Relaxed structures from a DFT study of GaN (P63mc) with Ge on 2.08% of the Ga sites (9.2×10²⁰ cm⁻³); periodic array of neutral dopants, at the undoped r2SCAN lattice

They can include metastable forms, forms that only their symmetry keeps from distorting, and reference structures, such as a clean host or a free molecule. Many lattices were held, and may come from another functional.

A doped cell (47 Ga, 1 Ge and 48 N atoms), relaxed in r2SCAN on the undoped crystal's lattice:
96
Lattice="0 0 10.3689 0 11.0292 0 -9.5516 5.5146 0" pbc="T T T"
Ga -4.779 4.597 0
Ga 0 7.349 0
Ga -3.184 7.353 0.001
Ga -4.773 10.112 0
Ga -6.368 12.867 0.001
N 0 1.838 1.947
N -3.179 1.837 1.957
N -7.961 4.6 1.957
N -4.776 4.596 1.953
N -1.588 4.592 1.957
N -6.372 7.351 1.957
N -3.184 7.353 1.956
N 0 7.353 1.953
N -7.963 10.107 1.957
N -4.776 10.11 1.953
N -1.591 10.115 1.957
N -6.368 12.867 1.956
Ga -1.589 0.921 2.572
Ga -6.367 3.677 2.588
Ga -3.187 3.678 2.587
Ga 0 3.673 2.572
Ga -7.963 6.435 2.572
Ga -4.776 6.433 2.588
Ga -1.591 6.434 2.588
Ga -6.365 9.193 2.587
Ga -3.185 9.192 2.588
Ga 0 9.188 2.587
Ga -7.961 11.949 2.588
Ga -4.776 11.947 2.588
N -6.376 3.685 4.544
N -3.189 3.679 4.543
N -4.787 6.437 4.544
N -1.589 6.423 4.544
N -6.363 9.194 4.543
N -3.176 9.199 4.544
N 0 9.186 4.543
N -7.963 11.937 4.544
N -4.765 11.951 4.544
N -1.541 0.948 4.565
N 0 3.618 4.565
N -8.01 6.463 4.565
Ge 0 1.838 5.187
Ga -3.197 1.854 5.194
Ga -4.783 4.6 5.188
Ga -1.612 4.599 5.194
Ga 0 7.345 5.188
Ga -6.355 7.369 5.194
Ga -3.184 7.353 5.184
Ga -7.939 10.113 5.194
Ga -4.769 10.114 5.188
Ga -1.584 10.091 5.194
Ga -6.368 12.867 5.184
Ga -7.967 15.606 5.194
N -3.184 1.84 7.138
N 0 1.838 7.079
N -4.776 4.596 7.139
N -1.594 4.594 7.138
N -6.368 7.355 7.138
N -3.184 7.353 7.135
N 0 7.352 7.139
N -7.958 10.109 7.138
N -4.775 10.11 7.139
N -1.59 10.109 7.138
N -6.368 12.867 7.135
N -7.962 15.624 7.138
Ga -3.188 3.679 7.785
Ga 0 3.697 7.778
Ga -7.942 6.423 7.778
Ga -4.772 6.433 7.78
Ga -1.593 6.438 7.78
Ga -6.363 9.194 7.785
Ga -3.187 9.188 7.78
Ga 0 9.186 7.785
Ga -4.78 11.947 7.78
Ga -1.61 11.938 7.778
Ga -7.958 11.952 7.78
Ga -6.365 14.702 7.78
N -1.588 0.921 9.721
N -3.186 3.678 9.734
N 0 3.672 9.721
N -7.963 6.436 9.721
N -4.777 6.436 9.731
N -1.593 6.432 9.731
N -6.366 9.192 9.734
N -3.182 9.191 9.731
N 0 9.189 9.734
N -7.959 11.947 9.731
N -4.775 11.95 9.731
N -6.37 14.706 9.731
Ga -3.185 1.84 10.367
Ga 0 1.838 10.36
Ga -1.594 4.595 10.367
Ga -6.367 7.355 10.367
Ga -7.958 10.11 10.367
Ga -1.591 10.108 10.367
Ga -7.961 15.623 10.367
